Relaxed structures: Mg2Hg4Se5S

Biaxial strain was applied to Mg2Hg4Se5S in the (100) plane. Positive strain is tensile. Indices refer to the conventional cell of the ordered crystal (Cm). The atoms and the rest of the lattice relaxed, so that the only stress is the imposed one.

Mg2Hg4Se5S (Cm), relaxed in BEEF-vdW (VASP):
{"group": "Cm", "cell": {"a": 7.556, "b": 13.089, "c": 7.154, "beta": 90.07}, "sites": [["Hg", "4b", 0.1717, 0.3352, 0.5044], ["Hg", "4b", 0.3235, 0.1616, 0.0032], ["Mg", "2a", 0.1627, 0, 0.4817], ["Mg", "2a", 0.3487, 0.5, 0.005], ["S", "2a", 0.1502, 0, 0.1375], ["Se", "2a", 0.3536, 0.5, 0.64], ["Se", "4b", 0.1705, 0.3402, 0.1199], ["Se", "4b", 0.3268, 0.1579, 0.6196]]}

Mg2Hg4Se5S (Cm), relaxed in r2SCAN+D4 (our DFT code):
{"group": "Cm", "cell": {"a": 7.378, "b": 12.783, "c": 6.984, "beta": 90.04}, "sites": [["Hg", "4b", 0.1714, 0.3345, 0.5043], ["Hg", "4b", 0.3236, 0.1617, 0.0041], ["Mg", "2a", 0.1646, 0, 0.4823], ["Mg", "2a", 0.3461, 0.5, 0.0038], ["S", "2a", 0.1535, 0, 0.1337], ["Se", "2a", 0.3507, 0.5, 0.6365], ["Se", "4b", 0.1688, 0.3387, 0.1212], ["Se", "4b", 0.3287, 0.1593, 0.6215]]}

Mg2Hg4Se5S (Cm), -0.75% biaxial strain in the (100) plane, relaxed in HSE06 (our DFT code):
{"group": "Cm", "cell": {"a": 7.463, "b": 12.74, "c": 6.952, "beta": 90.03}, "sites": [["Hg", "4b", 0.1759, 0.3379, 0.995], ["Hg", "4b", 0.3292, 0.1656, 0.4948], ["Mg", "2a", 0.1538, 0, 0.9951], ["Mg", "2a", 0.3351, 0.5, 0.5169], ["S", "2a", 0.3466, 0.5, 0.8682], ["Se", "2a", 0.1491, 0, 0.3656], ["Se", "4b", 0.1689, 0.3402, 0.3789], ["Se", "4b", 0.3337, 0.1616, 0.8793]]}

Mg2Hg4Se5S (Cm), -0.75% biaxial strain in the (100) plane, relaxed in PBEsol (our DFT code):
{"group": "Cm", "cell": {"a": 7.425, "b": 12.653, "c": 6.916, "beta": 90.02}, "sites": [["Hg", "4b", 0.1779, 0.3377, 0.9946], ["Hg", "4b", 0.3275, 0.1662, 0.4948], ["Mg", "2a", 0.1551, 0, 0.9955], ["Mg", "2a", 0.3335, 0.5, 0.5179], ["S", "2a", 0.3466, 0.5, 0.8698], ["Se", "2a", 0.1484, 0, 0.3665], ["Se", "4b", 0.1664, 0.34, 0.3779], ["Se", "4b", 0.3363, 0.1619, 0.8786]]}

Mg2Hg4Se5S (Cm), -0.75% biaxial strain in the (100) plane, relaxed in r2SCAN (our DFT code):
{"group": "Cm", "cell": {"a": 7.469, "b": 12.737, "c": 6.955, "beta": 90.06}, "sites": [["Hg", "4b", 0.1776, 0.3379, 0.995], ["Hg", "4b", 0.3276, 0.1658, 0.4947], ["Mg", "2a", 0.1546, 0, 0.9954], ["Mg", "2a", 0.3347, 0.5, 0.5169], ["S", "2a", 0.3488, 0.5, 0.8671], ["Se", "2a", 0.1469, 0, 0.3644], ["Se", "4b", 0.1678, 0.3408, 0.3794], ["Se", "4b", 0.3345, 0.161, 0.8798]]}

Mg2Hg4Se5S (Cm), -0.75% biaxial strain in the (100) plane, relaxed in BEEF-vdW (VASP):
{"group": "Cm", "cell": {"a": 7.616, "b": 12.991, "c": 7.101, "beta": 90.08}, "sites": [["Hg", "4b", 0.1787, 0.3378, 0.996], ["Hg", "4b", 0.3265, 0.1652, 0.4949], ["Mg", "2a", 0.1518, 0, 0.9943], ["Mg", "2a", 0.3367, 0.5, 0.5177], ["S", "2a", 0.3522, 0.5, 0.863], ["Se", "2a", 0.1437, 0, 0.3605], ["Se", "4b", 0.1695, 0.3425, 0.3811], ["Se", "4b", 0.333, 0.1592, 0.881]]}

Mg2Hg4Se5S (Cm), -0.75% biaxial strain in the (100) plane, relaxed in r2SCAN+D4 (our DFT code):
{"group": "Cm", "cell": {"a": 7.442, "b": 12.687, "c": 6.931, "beta": 90.07}, "sites": [["Hg", "4b", 0.1781, 0.3379, 0.995], ["Hg", "4b", 0.3272, 0.1658, 0.4948], ["Mg", "2a", 0.1547, 0, 0.9954], ["Mg", "2a", 0.3346, 0.5, 0.5171], ["S", "2a", 0.3493, 0.5, 0.8669], ["Se", "2a", 0.1462, 0, 0.364], ["Se", "4b", 0.1675, 0.341, 0.3794], ["Se", "4b", 0.3348, 0.1608, 0.8799]]}

Mg2Hg4Se5S (Cm), +0.75% biaxial strain in the (100) plane, relaxed in HSE06 (our DFT code):
{"group": "Cm", "cell": {"a": 7.346, "b": 12.933, "c": 7.057, "beta": 90.0}, "sites": [["Hg", "4b", 0.169, 0.3347, 0.5036], ["Hg", "4b", 0.3263, 0.1615, 0.0033], ["Mg", "2a", 0.164, 0, 0.4819], ["Mg", "2a", 0.3471, 0.5, 0.0034], ["S", "2a", 0.1578, 0, 0.133], ["Se", "2a", 0.346, 0.5, 0.6354], ["Se", "4b", 0.1722, 0.3377, 0.1226], ["Se", "4b", 0.325, 0.1603, 0.6228]]}

Mg2Hg4Se5S (Cm), +0.75% biaxial strain in the (100) plane, relaxed in PBEsol (our DFT code):
{"group": "Cm", "cell": {"a": 7.298, "b": 12.844, "c": 7.021, "beta": 90.02}, "sites": [["Hg", "4b", 0.1699, 0.3344, 0.4965], ["Hg", "4b", 0.3252, 0.1616, 0.9965], ["Mg", "2a", 0.1653, 0, 0.5192], ["Mg", "2a", 0.3461, 0.5, 0.9973], ["S", "2a", 0.1585, 0, 0.8686], ["Se", "2a", 0.346, 0.5, 0.3656], ["Se", "4b", 0.1708, 0.3372, 0.8765], ["Se", "4b", 0.3262, 0.1606, 0.376]]}

Mg2Hg4Se5S (Cm), +0.75% biaxial strain in the (100) plane, relaxed in r2SCAN (our DFT code):
{"group": "Cm", "cell": {"a": 7.346, "b": 12.929, "c": 7.06, "beta": 90.02}, "sites": [["Hg", "4b", 0.1699, 0.3347, 0.5035], ["Hg", "4b", 0.3255, 0.1614, 0.0032], ["Mg", "2a", 0.1639, 0, 0.4819], ["Mg", "2a", 0.3468, 0.5, 0.003], ["S", "2a", 0.1563, 0, 0.1342], ["Se", "2a", 0.3474, 0.5, 0.6366], ["Se", "4b", 0.1723, 0.3382, 0.1222], ["Se", "4b", 0.3251, 0.1597, 0.6224]]}

Mg2Hg4Se5S (Cm), +0.75% biaxial strain in the (100) plane, relaxed in BEEF-vdW (VASP):
{"group": "Cm", "cell": {"a": 7.497, "b": 13.187, "c": 7.208, "beta": 90.05}, "sites": [["Hg", "4b", 0.17, 0.3356, 0.5036], ["Hg", "4b", 0.3255, 0.1611, 0.0024], ["Mg", "2a", 0.1621, 0, 0.4812], ["Mg", "2a", 0.3493, 0.5, 0.0043], ["S", "2a", 0.1524, 0, 0.1382], ["Se", "2a", 0.351, 0.5, 0.6404], ["Se", "4b", 0.1739, 0.3398, 0.1208], ["Se", "4b", 0.3232, 0.1583, 0.6204]]}

Mg2Hg4Se5S (Cm), +0.75% biaxial strain in the (100) plane, relaxed in r2SCAN+D4 (our DFT code):
{"group": "Cm", "cell": {"a": 7.315, "b": 12.879, "c": 7.036, "beta": 90.02}, "sites": [["Hg", "4b", 0.1701, 0.3347, 0.5033], ["Hg", "4b", 0.3252, 0.1613, 0.003], ["Mg", "2a", 0.1639, 0, 0.4818], ["Mg", "2a", 0.3468, 0.5, 0.0031], ["S", "2a", 0.1561, 0, 0.1345], ["Se", "2a", 0.3477, 0.5, 0.6372], ["Se", "4b", 0.1724, 0.3383, 0.1222], ["Se", "4b", 0.325, 0.1596, 0.6224]]}

Mg2Hg4Se5S (Cm), +1.5% biaxial strain in the (100) plane, relaxed in HSE06 (our DFT code):
{"group": "Cm", "cell": {"a": 7.29, "b": 13.029, "c": 7.11, "beta": 90.01}, "sites": [["Hg", "4b", 0.1683, 0.3349, 0.4972], ["Hg", "4b", 0.3273, 0.1613, 0.9977], ["Mg", "2a", 0.1637, 0, 0.5185], ["Mg", "2a", 0.3474, 0.5, 0.9971], ["S", "2a", 0.1599, 0, 0.8664], ["Se", "2a", 0.3436, 0.5, 0.3641], ["Se", "4b", 0.175, 0.3374, 0.8765], ["Se", "4b", 0.3221, 0.1605, 0.3764]]}

Mg2Hg4Se5S (Cm), +1.5% biaxial strain in the (100) plane, relaxed in PBEsol (our DFT code):
{"group": "Cm", "cell": {"a": 7.236, "b": 12.94, "c": 7.073, "beta": 90.03}, "sites": [["Hg", "4b", 0.1684, 0.3347, 0.4974], ["Hg", "4b", 0.3269, 0.1612, 0.9975], ["Mg", "2a", 0.1647, 0, 0.5197], ["Mg", "2a", 0.3467, 0.5, 0.998], ["S", "2a", 0.1611, 0, 0.8678], ["Se", "2a", 0.3432, 0.5, 0.365], ["Se", "4b", 0.1744, 0.3368, 0.8755], ["Se", "4b", 0.3224, 0.161, 0.3751]]}

Mg2Hg4Se5S (Cm), +1.5% biaxial strain in the (100) plane, relaxed in r2SCAN (our DFT code):
{"group": "Cm", "cell": {"a": 7.285, "b": 13.025, "c": 7.112, "beta": 90.01}, "sites": [["Hg", "4b", 0.1688, 0.3349, 0.5025], ["Hg", "4b", 0.3269, 0.1611, 0.0021], ["Mg", "2a", 0.1633, 0, 0.4816], ["Mg", "2a", 0.3474, 0.5, 0.0025], ["S", "2a", 0.1587, 0, 0.1349], ["Se", "2a", 0.3446, 0.5, 0.6373], ["Se", "4b", 0.1755, 0.3378, 0.1232], ["Se", "4b", 0.3217, 0.16, 0.6233]]}

Mg2Hg4Se5S (Cm), +1.5% biaxial strain in the (100) plane, relaxed in BEEF-vdW (VASP):
{"group": "Cm", "cell": {"a": 7.44, "b": 13.285, "c": 7.262, "beta": 90.05}, "sites": [["Hg", "4b", 0.1685, 0.336, 0.5029], ["Hg", "4b", 0.3273, 0.1606, 0.0015], ["Mg", "2a", 0.1618, 0, 0.4808], ["Mg", "2a", 0.3496, 0.5, 0.0036], ["S", "2a", 0.1545, 0, 0.1388], ["Se", "2a", 0.3487, 0.5, 0.6408], ["Se", "4b", 0.1771, 0.3394, 0.1216], ["Se", "4b", 0.3198, 0.1586, 0.6211]]}

Mg2Hg4Se5S (Cm), +1.5% biaxial strain in the (100) plane, relaxed in r2SCAN+D4 (our DFT code):
{"group": "Cm", "cell": {"a": 7.253, "b": 12.975, "c": 7.088, "beta": 90.0}, "sites": [["Hg", "4b", 0.1732, 0.3391, 0.0019], ["Hg", "4b", 0.3311, 0.165, 0.5022], ["Mg", "2a", 0.1525, 0, 0.0026], ["Mg", "2a", 0.3368, 0.5, 0.4815], ["S", "2a", 0.3413, 0.5, 0.1353], ["Se", "2a", 0.1552, 0, 0.6379], ["Se", "4b", 0.1786, 0.3401, 0.6233], ["Se", "4b", 0.3242, 0.1621, 0.1231]]}

Mg2Hg4Se5S (Cm), +1.5% biaxial strain in the (100) plane, other dimensions held, relaxed in HSE06 (our DFT code):
{"group": "Cm", "cell": {"a": 7.404, "b": 13.029, "c": 7.11, "beta": 90.02}, "sites": [["Hg", "4b", 0.1687, 0.3346, 0.5038], ["Hg", "4b", 0.3268, 0.1617, 0.0034], ["Mg", "2a", 0.164, 0, 0.482], ["Mg", "2a", 0.3472, 0.5, 0.0034], ["S", "2a", 0.158, 0, 0.1327], ["Se", "2a", 0.3455, 0.5, 0.6347], ["Se", "4b", 0.172, 0.3375, 0.1228], ["Se", "4b", 0.3252, 0.1605, 0.6228]]}

Mg2Hg4Se5S (Cm), +1.5% biaxial strain in the (100) plane, other dimensions held, relaxed in PBEsol (our DFT code):
{"group": "Cm", "cell": {"a": 7.361, "b": 12.94, "c": 7.073, "beta": 90.0}, "sites": [["Hg", "4b", 0.1741, 0.3383, 0.0037], ["Hg", "4b", 0.3309, 0.1657, 0.5037], ["Mg", "2a", 0.1536, 0, 0.0026], ["Mg", "2a", 0.3349, 0.5, 0.481], ["S", "2a", 0.3411, 0.5, 0.1311], ["Se", "2a", 0.1547, 0, 0.6335], ["Se", "4b", 0.1736, 0.3391, 0.624], ["Se", "4b", 0.3293, 0.163, 0.1237]]}

Mg2Hg4Se5S (Cm), +1.5% biaxial strain in the (100) plane, other dimensions held, relaxed in r2SCAN (our DFT code):
{"group": "Cm", "cell": {"a": 7.407, "b": 13.025, "c": 7.112, "beta": 90.04}, "sites": [["Hg", "4b", 0.1692, 0.3346, 0.5038], ["Hg", "4b", 0.3262, 0.1616, 0.0034], ["Mg", "2a", 0.1638, 0, 0.482], ["Mg", "2a", 0.347, 0.5, 0.0029], ["S", "2a", 0.1565, 0, 0.1338], ["Se", "2a", 0.3469, 0.5, 0.6358], ["Se", "4b", 0.1722, 0.338, 0.1224], ["Se", "4b", 0.3252, 0.16, 0.6224]]}

Mg2Hg4Se5S (Cm), +1.5% biaxial strain in the (100) plane, other dimensions held, relaxed in BEEF-vdW (VASP):
{"group": "Cm", "cell": {"a": 7.556, "b": 13.285, "c": 7.262, "beta": 90.07}, "sites": [["Hg", "4b", 0.1695, 0.3356, 0.5039], ["Hg", "4b", 0.3261, 0.1612, 0.0025], ["Mg", "2a", 0.162, 0, 0.4812], ["Mg", "2a", 0.3495, 0.5, 0.0042], ["S", "2a", 0.1522, 0, 0.1381], ["Se", "2a", 0.3508, 0.5, 0.6399], ["Se", "4b", 0.1739, 0.3398, 0.1209], ["Se", "4b", 0.3232, 0.1583, 0.6203]]}

Mg2Hg4Se5S (Cm), +1.5% biaxial strain in the (100) plane, other dimensions held, relaxed in r2SCAN+D4 (our DFT code):
{"group": "Cm", "cell": {"a": 7.378, "b": 12.975, "c": 7.088, "beta": 90.04}, "sites": [["Hg", "4b", 0.1695, 0.3347, 0.5036], ["Hg", "4b", 0.3259, 0.1615, 0.0032], ["Mg", "2a", 0.1638, 0, 0.4819], ["Mg", "2a", 0.347, 0.5, 0.003], ["S", "2a", 0.1563, 0, 0.1341], ["Se", "2a", 0.3473, 0.5, 0.6363], ["Se", "4b", 0.1722, 0.3381, 0.1223], ["Se", "4b", 0.3252, 0.1598, 0.6224]]}
